Relaxed structures: FeCo5

Films of FeCo5 were cut with (110) or (101) faces. Each has the bulk's composition, and bare surfaces. Indices refer to the conventional cell of the ordered crystal (P4/mmm). On the cubic axes of the simpler crystal in which Fe and Co aren't told apart, (110) is of the type {100} and (101) is of the type {331}. The in-plane lattice was held at the bulk's, and all atoms relaxed.

FeCo5 (P4/mmm), spin-polarized, relaxed in r2SCAN:
{"group": "P4/mmm", "cell": {"a": 2.478, "c": 10.726}, "sites": [["Co", "1d", 0.5, 0.5, 0.5], ["Co", "2g", 0, 0, 0.3355], ["Co", "2h", 0.5, 0.5, 0.1749], ["Fe", "1a", 0, 0, 0]]}

The (110) surface of FeCo5 (P4/mmm), 10.4 Å film, spin-polarized, relaxed in r2SCAN:
36
Lattice="10.7257 0 0 0 3.5048 0 0 0 21.68" pbc="T T F"
Fe 0 1.752 6.439
Co 1.791 0 6.505
Co 5.363 0 6.485
Co 8.934 0 6.505
Co 3.581 1.752 6.476
Co 7.145 1.752 6.476
Co 3.606 0 8.186
Co 7.12 0 8.186
Co 1.867 1.752 8.209
Co 5.363 1.752 8.182
Co 8.859 1.752 8.209
Fe 0 0 8.254
Co 5.363 0 9.947
Co 1.895 0 9.968
Co 8.831 0 9.968
Fe 0 1.752 9.983
Co 3.611 1.752 9.955
Co 7.115 1.752 9.955
Fe 0 0 11.697
Co 3.611 0 11.725
Co 7.115 0 11.725
Co 1.895 1.752 11.712
Co 5.363 1.752 11.733
Co 8.831 1.752 11.712
Fe 0 1.752 13.426
Co 1.867 0 13.471
Co 5.363 0 13.498
Co 8.859 0 13.471
Co 3.606 1.752 13.494
Co 7.12 1.752 13.494
Fe 0 0 15.241
Co 3.581 0 15.204
Co 7.145 0 15.204
Co 1.791 1.752 15.175
Co 5.363 1.752 15.195
Co 8.934 1.752 15.175

The (110) surface of FeCo5 (P4/mmm), 10.4 Å film, spin-polarized, relaxed in PBEsol:
36
Lattice="10.5055 0 0 0 3.4724 0 0 0 21.68" pbc="T T F"
Fe 0 1.736 6.473
Co 1.769 0 6.556
Co 5.253 0 6.558
Co 8.736 0 6.556
Co 3.504 1.736 6.555
Co 7.001 1.736 6.555
Fe 0 0 8.248
Co 3.513 0 8.219
Co 6.993 0 8.219
Co 1.798 1.736 8.228
Co 5.253 1.736 8.216
Co 8.707 1.736 8.228
Co 1.815 0 9.97
Co 5.253 0 9.971
Co 8.691 0 9.97
Fe 0 1.736 9.978
Co 3.51 1.736 9.974
Co 6.995 1.736 9.974
Fe 0 0 11.702
Co 3.51 0 11.706
Co 6.995 0 11.706
Co 1.815 1.736 11.71
Co 5.253 1.736 11.709
Co 8.691 1.736 11.71
Fe 0 1.736 13.432
Co 1.798 0 13.452
Co 5.253 0 13.464
Co 8.707 0 13.452
Co 3.513 1.736 13.461
Co 6.993 1.736 13.461
Co 3.504 0 15.125
Co 7.001 0 15.125
Co 1.769 1.736 15.124
Co 5.253 1.736 15.122
Co 8.736 1.736 15.124
Fe 0 0 15.207

The (101) surface of FeCo5 (P4/mmm), 14.3 Å film, spin-polarized, relaxed in r2SCAN:
36
Lattice="11.0083 0 0 0 2.4783 0 0 0 26.5516" pbc="T T F"
Co 6.858 0 6.57
Co 1.313 1.239 6.657
Fe 10.31 0 7.268
Co 4.906 1.239 7.271
Co 2.933 0 8.016
Co 8.313 1.239 8.005
Co 6.334 0 8.832
Co 0.942 1.239 8.889
Co 4.336 1.239 9.632
Fe 9.845 0 9.674
Co 7.741 1.239 10.43
Co 2.358 0 10.457
Co 5.779 0 11.256
Co 0.402 1.239 11.296
Fe 9.295 0 12.069
Co 3.781 1.239 12.072
Co 7.183 1.239 12.849
Co 1.796 0 12.886
Co 5.224 0 13.666
Co 10.846 1.239 13.703
Fe 8.733 0 14.483
Co 3.239 1.239 14.48
Co 1.241 0 15.295
Co 6.618 1.239 15.256
Co 4.662 0 16.095
Co 10.287 1.239 16.121
Fe 8.183 0 16.878
Co 2.684 1.239 16.92
Co 0.686 0 17.72
Co 6.077 1.239 17.662
Co 4.087 0 18.536
Co 9.715 1.239 18.547
Fe 7.718 0 19.284
Co 2.114 1.239 19.28
Co 5.707 1.239 19.894
Co 0.162 0 19.981

The (101) surface of FeCo5 (P4/mmm), 14.3 Å film, spin-polarized, relaxed in PBEsol:
36
Lattice="10.7886 0 0 0 2.4553 0 0 0 26.5516" pbc="T T F"
Co 6.785 0 6.615
Co 1.375 1.228 6.636
Fe 10.184 0 7.303
Co 4.84 1.228 7.34
Co 8.208 1.228 8.05
Co 2.875 0 8.056
Co 6.251 0 8.882
Co 0.925 1.228 8.909
Fe 9.673 0 9.709
Co 4.263 1.228 9.669
Co 2.305 0 10.472
Co 7.635 1.228 10.467
Co 5.688 0 11.283
Co 0.374 1.228 11.307
Fe 9.113 0 12.087
Co 3.714 1.228 12.085
Co 1.745 0 12.89
Co 7.069 1.228 12.856
Co 5.135 0 13.662
Co 10.599 1.228 13.695
Fe 8.555 0 14.465
Co 3.166 1.228 14.466
Co 6.506 1.228 15.244
Co 1.191 0 15.268
Co 4.575 0 16.079
Co 10.033 1.228 16.085
Fe 7.995 0 16.843
Co 2.617 1.228 16.882
Co 5.954 1.228 17.643
Co 0.629 0 17.669
Co 4.005 0 18.496
Co 9.46 1.228 18.502
Fe 7.484 0 19.249
Co 2.039 1.228 19.212
Co 0.095 0 19.936
Co 5.505 1.228 19.915
